Relaxed structures: SrPS4

In SrPS4, every P atom was replaced by N or Sb. Each began in the structure of SrPS4, and the atoms and the lattice relaxed within its symmetry.

SrPS4 (P-1), relaxed in PBEsol (VASP):
{"group": "P-1", "cell": {"a": 6.118, "b": 6.99, "c": 7.544, "alpha": 81.43, "beta": 86.3, "gamma": 66.33}, "sites": [["P", "2i", 0.2096, 0.2172, 0.7542], ["S", "2i", 0.0857, 0.6793, 0.0949], ["S", "2i", 0.256, 0.9555, 0.6447], ["S", "2i", 0.2832, 0.438, 0.5872], ["S", "2i", 0.4851, 0.8675, 0.0788], ["Sr", "2i", 0.1724, 0.2387, 0.2794]]}

SrPS4 (P-1), relaxed in WC (SIESTA):
{"group": "P-1", "cell": {"a": 6.143, "b": 6.941, "c": 7.552, "alpha": 81.42, "beta": 86.25, "gamma": 66.64}, "sites": [["P", "2i", 0.2082, 0.2171, 0.753], ["S", "2i", 0.0889, 0.6794, 0.0945], ["S", "2i", 0.2585, 0.949, 0.6436], ["S", "2i", 0.2818, 0.4423, 0.5833], ["S", "2i", 0.4858, 0.8639, 0.08], ["Sr", "2i", 0.1705, 0.2355, 0.2789]]}

SrNS4 (P-1), relaxed in WC (SIESTA):
{"group": "P-1", "cell": {"a": 5.445, "b": 5.663, "c": 8.2, "alpha": 78.13, "beta": 78.7, "gamma": 87.64}, "sites": [["N", "2i", 0.2082, 0.282, 0.6958], ["S", "2i", 0.0534, 0.3286, 0.8915], ["S", "2i", 0.2075, 0.988, 0.6476], ["S", "2i", 0.2088, 0.5138, 0.5283], ["S", "2i", 0.3232, 0.7387, 0.1101], ["Sr", "2i", 0.3158, 0.2036, 0.2452]]}

SrSbS4 (P-1), relaxed in WC (SIESTA):
{"group": "P-1", "cell": {"a": 5.426, "b": 6.905, "c": 8.384, "alpha": 107.18, "beta": 94.14, "gamma": 91.63}, "sites": [["S", "2i", 0.1762, 0.4814, 0.116], ["S", "2i", 0.2228, 0.5478, 0.5823], ["S", "2i", 0.2286, 0.0043, 0.3663], ["S", "2i", 0.3631, 0.8866, 0.9368], ["Sb", "2i", 0.3583, 0.3055, 0.3037], ["Sr", "2i", 0.2959, 0.2196, 0.7706]]}
